Relaxed structures: YCu4P2

Films of YCu4P2 with (001) faces were cut to different thicknesses. Each has the bulk's composition, and bare surfaces. Indices refer to the conventional cell of the ordered crystal (P42/mnm). The in-plane lattice was held at the bulk's, and all atoms relaxed.

The (001) surface of YCu4P2 (P42/mnm), 3.7 Å film, relaxed in r2SCAN:
14
Lattice="7.2106 0 0 0 7.2106 0 0 0 14.874" pbc="T T F"
P 2.026 2.026 6.444
P 5.184 5.184 6.444
Y 0 0 6.671
Cu 4.149 1.242 6.666
Cu 5.968 3.062 6.666
Cu 1.242 4.149 6.666
Cu 3.062 5.968 6.666
Cu 2.363 0.543 8.208
Cu 0.543 2.363 8.208
Y 3.605 3.605 8.203
Cu 6.667 4.848 8.208
Cu 4.848 6.667 8.208
P 5.632 1.579 8.43
P 1.579 5.632 8.43

The (001) surface of YCu4P2 (P42/mnm), 3.7 Å film, relaxed in PBEsol:
14
Lattice="7.1476 0 0 0 7.1476 0 0 0 14.874" pbc="T T F"
P 2.004 2.004 6.46
P 5.144 5.144 6.46
Cu 4.124 1.21 6.637
Cu 5.937 3.024 6.637
Cu 1.21 4.124 6.637
Cu 3.024 5.937 6.637
Y 0 0 6.679
Cu 2.363 0.55 8.237
Cu 0.55 2.363 8.237
Y 3.574 3.574 8.195
Cu 6.597 4.784 8.237
Cu 4.784 6.597 8.237
P 5.577 1.57 8.414
P 1.57 5.577 8.414

The (001) surface of YCu4P2 (P42/mnm), 5.6 Å film, relaxed in r2SCAN:
21
Lattice="7.2106 0 0 0 7.2106 0 0 0 16.7481" pbc="T T F"
P 1.988 1.988 6.351
P 5.223 5.223 6.351
Y 0 0 6.469
Cu 4.122 1.227 6.737
Cu 5.984 3.089 6.737
Cu 1.227 4.122 6.737
Cu 3.089 5.984 6.737
Cu 2.347 0.647 8.374
P 5.712 1.498 8.374
Cu 0.647 2.347 8.374
Y 3.605 3.605 8.374
Cu 6.563 4.864 8.374
P 1.498 5.712 8.374
Cu 4.864 6.563 8.374
Cu 4.122 1.227 10.011
Cu 5.984 3.089 10.011
Cu 1.227 4.122 10.011
Cu 3.089 5.984 10.011
Y 0 0 10.279
P 1.988 1.988 10.397
P 5.223 5.223 10.397

The (001) surface of YCu4P2 (P42/mnm), 5.6 Å film, relaxed in PBEsol:
21
Lattice="7.1476 0 0 0 7.1476 0 0 0 16.7481" pbc="T T F"
P 1.973 1.973 6.36
P 5.175 5.175 6.36
Y 0 0 6.495
Cu 4.099 1.203 6.719
Cu 5.945 3.048 6.719
Cu 1.203 4.099 6.719
Cu 3.048 5.945 6.719
Cu 2.336 0.647 8.374
P 5.658 1.49 8.374
Cu 0.647 2.336 8.374
Y 3.574 3.574 8.374
Cu 6.501 4.812 8.374
P 1.49 5.658 8.374
Cu 4.812 6.501 8.374
Cu 4.099 1.203 10.029
Cu 5.945 3.048 10.029
Cu 1.203 4.099 10.029
Cu 3.048 5.945 10.029
Y 0 0 10.253
P 1.973 1.973 10.388
P 5.175 5.175 10.388

The (001) surface of YCu4P2 (P42/mnm), 7.5 Å film, relaxed in r2SCAN:
28
Lattice="7.2106 0 0 0 7.2106 0 0 0 18.6221" pbc="T T F"
P 1.975 1.975 6.424
P 5.235 5.235 6.424
Y 0 0 6.544
Cu 4.101 1.204 6.722
Cu 6.006 3.11 6.722
Cu 1.204 4.101 6.722
Cu 3.11 6.006 6.722
P 5.717 1.494 8.316
Y 3.605 3.605 8.255
P 1.494 5.717 8.316
Cu 2.382 0.625 8.445
Cu 0.625 2.382 8.445
Cu 6.585 4.829 8.445
Cu 4.829 6.585 8.445
Cu 4.231 1.224 10.178
Cu 5.987 2.98 10.178
Cu 1.224 4.231 10.178
Cu 2.98 5.987 10.178
P 2.111 2.111 10.306
P 5.099 5.099 10.306
Y 0 0 10.368
Cu 2.401 0.496 11.9
Cu 0.496 2.401 11.9
Cu 6.715 4.81 11.9
Cu 4.81 6.715 11.9
Y 3.605 3.605 12.078
P 5.581 1.63 12.198
P 1.63 5.581 12.198

The (001) surface of YCu4P2 (P42/mnm), 7.5 Å film, relaxed in PBEsol:
28
Lattice="7.1476 0 0 0 7.1476 0 0 0 18.6221" pbc="T T F"
P 1.96 1.96 6.442
P 5.187 5.187 6.442
Y 0 0 6.566
Cu 4.086 1.184 6.707
Cu 5.963 3.062 6.707
Cu 1.184 4.086 6.707
Cu 3.062 5.963 6.707
P 5.662 1.486 8.331
Y 3.574 3.574 8.262
P 1.486 5.662 8.331
Cu 2.37 0.626 8.443
Cu 0.626 2.37 8.443
Cu 6.522 4.778 8.443
Cu 4.778 6.522 8.443
Cu 4.2 1.204 10.18
Cu 5.944 2.948 10.18
Cu 1.204 4.2 10.18
Cu 2.948 5.944 10.18
P 2.088 2.088 10.292
P 5.06 5.06 10.292
Y 0 0 10.36
Cu 2.39 0.512 11.915
Cu 0.512 2.39 11.915
Cu 6.636 4.758 11.915
Cu 4.758 6.636 11.915
Y 3.574 3.574 12.056
P 5.534 1.614 12.18
P 1.614 5.534 12.18

The (001) surface of YCu4P2 (P42/mnm), 9.4 Å film, relaxed in r2SCAN:
35
Lattice="7.2106 0 0 0 7.2106 0 0 0 20.4962" pbc="T T F"
P 1.976 1.976 6.365
P 5.235 5.235 6.365
Y 0 0 6.506
Cu 4.099 1.218 6.711
Cu 5.992 3.111 6.711
Cu 1.218 4.099 6.711
Cu 3.111 5.992 6.711
P 5.693 1.517 8.338
Y 3.605 3.605 8.317
P 1.517 5.693 8.338
Cu 2.379 0.621 8.403
Cu 0.621 2.379 8.403
Cu 6.59 4.832 8.403
Cu 4.832 6.59 8.403
Y 0 0 10.248
Cu 4.22 1.179 10.248
P 2.093 2.093 10.248
Cu 6.032 2.991 10.248
Cu 1.179 4.22 10.248
P 5.118 5.118 10.248
Cu 2.991 6.032 10.248
Cu 2.379 0.621 12.093
Cu 0.621 2.379 12.093
Cu 6.59 4.832 12.093
Cu 4.832 6.59 12.093
P 5.693 1.517 12.158
Y 3.605 3.605 12.179
P 1.517 5.693 12.158
Cu 4.099 1.218 13.785
Cu 5.992 3.111 13.785
Cu 1.218 4.099 13.785
Cu 3.111 5.992 13.785
Y 0 0 13.991
P 1.976 1.976 14.131
P 5.235 5.235 14.131

The (001) surface of YCu4P2 (P42/mnm), 9.4 Å film, relaxed in PBEsol:
35
Lattice="7.1476 0 0 0 7.1476 0 0 0 20.4962" pbc="T T F"
P 1.962 1.962 6.395
P 5.185 5.185 6.395
Y 0 0 6.527
Cu 4.09 1.195 6.697
Cu 5.953 3.058 6.697
Cu 1.195 4.09 6.697
Cu 3.058 5.953 6.697
Y 3.574 3.574 8.325
Cu 2.37 0.623 8.407
P 5.635 1.513 8.361
Cu 0.623 2.37 8.407
Cu 6.524 4.777 8.407
P 1.513 5.635 8.361
Cu 4.777 6.524 8.407
Y 0 0 10.248
Cu 4.192 1.164 10.248
P 2.066 2.066 10.248
Cu 5.984 2.956 10.248
Cu 1.164 4.192 10.248
P 5.082 5.082 10.248
Cu 2.956 5.984 10.248
Cu 2.37 0.623 12.09
P 5.635 1.513 12.135
Cu 0.623 2.37 12.09
Cu 6.524 4.777 12.09
P 1.513 5.635 12.135
Cu 4.777 6.524 12.09
Y 3.574 3.574 12.171
Cu 4.09 1.195 13.799
Cu 5.953 3.058 13.799
Cu 1.195 4.09 13.799
Cu 3.058 5.953 13.799
Y 0 0 13.969
P 1.962 1.962 14.101
P 5.185 5.185 14.101
